Crystal record: HfZrVGeO8 (I-4)

HfZrVGeO8 was modelled from HfZrTi2O8 (I-4; itself made from HfO2 by substitution) by replacing 50% of the Ti by Ge in an ordered pattern, then replacing Ti by V.

How was it computed?
VASP relaxed the cell in PBEsol, with PBE PAW potentials (O, V_sv, Ge_d, Zr_sv, Hf_pv), a 520 eV cutoff, Gaussian smearing of 0.1 eV. A copy was also relaxed with the machine-learned potential MACE-MPA-0.

Computing times, on virtual CPUs of a shared server
Method | k-points | One run
PBEsol (VASP) | 9×9×9 | 3.6 min on 16 CPUs
MACE-MPA-0 | n/a | under 1 s on 1 CPU
One run is the wall time to compute the 12-atom cell from scratch, at fixed geometry with those k-points, plus any analysis of its bands, orbitals and charges, which differs between methods.

A machine-learned potential finds that this structure, once disturbed, distorts and gains at least 5 meV per atom. The density of states is a broadened average over interpolated bands, and can be 20% or more from the value at the Fermi level itself. PBEsol often misses the gap of magnetic compounds like this one. The spins were started parallel, and another order may lie lower.

Where are the atoms?
data_HfZrVGeO8
_symmetry_space_group_name_H-M 'I-4'
_symmetry_Int_Tables_number 82
_cell_length_a 4.879
_cell_length_b 4.879
_cell_length_c 10.435
_cell_angle_alpha 90
_cell_angle_beta 90
_cell_angle_gamma 90
loop_
_atom_site_label
_atom_site_fract_x
_atom_site_fract_y
_atom_site_fract_z
O1 0.3274 0.2765 0.1662
O2 0.2391 0.3205 0.4162
Ge1 0 0 0
V1 0.5 0 0.25
Zr1 0 0.5 0.25
Hf1 0 0 0.5

What is known of its stability?
At 0 K, MACE-MPA-0 finds it unstable against strain.

What does the calculation predict?
Method | Formation energy (eV/atom) | Spin moment per atom (μB) | Volume per atom (Å³) | Density of states within 0.4 eV of E_F (states/eV per atom)
PBEsol | −2.849 | 0.08 | 10.35 | 0.19
MACE-MPA-0 | n/a | n/a | 10.81 | n/a

It has no band gap in PBEsol, and the states at the Fermi level are mainly V d.